Relaxed structures: TaNb3V2N6

The amount of W in TaNb3V2N6 was varied, by putting it in place of one Nb atom (site 2 of 3) in cells of 36 and 24 atoms. In each cell the atoms and the lattice relaxed.

TaNb3V2N6 (P3m1), relaxed in PBE (VASP):
{"group": "P3m1", "cell": {"a": 2.901, "c": 16.847}, "sites": [["N", "1c", "2/3", "1/3", 0.0114], ["N", "1c", "2/3", "1/3", 0.1666], ["N", "1c", "2/3", "1/3", 0.3217], ["N", "1c", "2/3", "1/3", 0.4946], ["N", "1c", "2/3", "1/3", 0.6665], ["N", "1c", "2/3", "1/3", 0.8391], ["Nb", "1a", 0, 0, 0.4075], ["Nb", "1a", 0, 0, 0.7533], ["Nb", "1a", 0, 0, 0.9257], ["Ta", "1a", 0, 0, 0.5804], ["V", "1a", 0, 0, 0.0892], ["V", "1a", 0, 0, 0.2439]]}

W substituting for Nb (site 2 of 3) in TaNb3V2N6 (P3m1), 11.1% W, relaxed in r2SCAN (VASP):
{"group": "P31m", "cell": {"a": 5.0, "c": 16.789}, "sites": [["N", "3c", 0, 0.6666, 0.3218], ["N", "3c", 0, 0.6666, 0.1664], ["N", "3c", 0, 0.6669, 0.0109], ["N", "3c", 0, 0.667, 0.4958], ["N", "3c", 0, 0.6696, 0.6681], ["N", "3c", 0, 0.6701, 0.8369], ["Nb", "1a", 0, 0, 0.4074], ["Nb", "1a", 0, 0, 0.9258], ["Nb", "2b", "1/3", "2/3", 0.4075], ["Nb", "2b", "1/3", "2/3", 0.7532], ["Nb", "2b", "1/3", "2/3", 0.9256], ["Ta", "1a", 0, 0, 0.5805], ["Ta", "2b", "1/3", "2/3", 0.5807], ["V", "1a", 0, 0, 0.0893], ["V", "1a", 0, 0, 0.2438], ["V", "2b", "1/3", "2/3", 0.0893], ["V", "2b", "1/3", "2/3", 0.2438], ["W", "1a", 0, 0, 0.7531]]}

W substituting for Nb (site 2 of 3) in TaNb3V2N6 (P3m1), 11.1% W, relaxed in PBE (VASP):
{"group": "P31m", "cell": {"a": 5.016, "c": 16.835}, "sites": [["N", "3c", 0, 0.6666, 0.322], ["N", "3c", 0, 0.6666, 0.1664], ["N", "3c", 0, 0.6668, 0.0107], ["N", "3c", 0, 0.6669, 0.4956], ["N", "3c", 0, 0.6696, 0.6682], ["N", "3c", 0, 0.6701, 0.8371], ["Nb", "1a", 0, 0, 0.4075], ["Nb", "1a", 0, 0, 0.9258], ["Nb", "2b", "1/3", "2/3", 0.4075], ["Nb", "2b", "1/3", "2/3", 0.7533], ["Nb", "2b", "1/3", "2/3", 0.9255], ["Ta", "1a", 0, 0, 0.5805], ["Ta", "2b", "1/3", "2/3", 0.5807], ["V", "1a", 0, 0, 0.0892], ["V", "1a", 0, 0, 0.2438], ["V", "2b", "1/3", "2/3", 0.0892], ["V", "2b", "1/3", "2/3", 0.2438], ["W", "1a", 0, 0, 0.7532]]}

W substituting for Nb (site 2 of 3) in TaNb3V2N6 (P3m1), 16.7% W, relaxed in r2SCAN (VASP):
24
Lattice="2.885 0 0 -1.4425 2.4985 0 0 0 33.5796" pbc="T T T"
N 1.443 0.833 0.21
V 0 0 1.51
N 1.443 0.833 2.815
V 0 0 4.104
N 1.443 0.833 5.427
Nb 0 0 6.854
N 1.443 0.833 8.352
Ta 0 0 9.761
N 1.443 0.833 11.242
W 0 0 12.647
N 1.443 0.833 14.017
Nb 0 0 15.532
N 1.443 0.833 16.948
V 0 0 18.277
N 1.443 0.833 19.563
V 0 0 20.871
N 1.443 0.833 22.17
Nb 0 0 23.622
N 1.443 0.833 25.086
Ta 0 0 26.53
N 1.443 0.833 27.973
Nb 0 0 29.435
N 1.443 0.833 30.883
Nb 0 0 32.338

W substituting for Nb (site 2 of 3) in TaNb3V2N6 (P3m1), 16.7% W, relaxed in PBE (VASP):
24
Lattice="2.8949 0 0 -1.4474 2.507 0 0 0 33.6683" pbc="T T T"
N 1.447 0.836 0.203
V 0 0 1.51
N 1.447 0.836 2.819
V 0 0 4.114
N 1.447 0.836 5.442
Nb 0 0 6.871
N 1.447 0.836 8.367
Ta 0 0 9.786
N 1.447 0.836 11.27
W 0 0 12.681
N 1.447 0.836 14.06
Nb 0 0 15.572
N 1.447 0.836 16.993
V 0 0 18.325
N 1.447 0.836 19.617
V 0 0 20.929
N 1.447 0.836 22.236
Nb 0 0 23.686
N 1.447 0.836 25.152
Ta 0 0 26.602
N 1.447 0.836 28.052
Nb 0 0 29.515
N 1.447 0.836 30.963
Nb 0 0 32.421
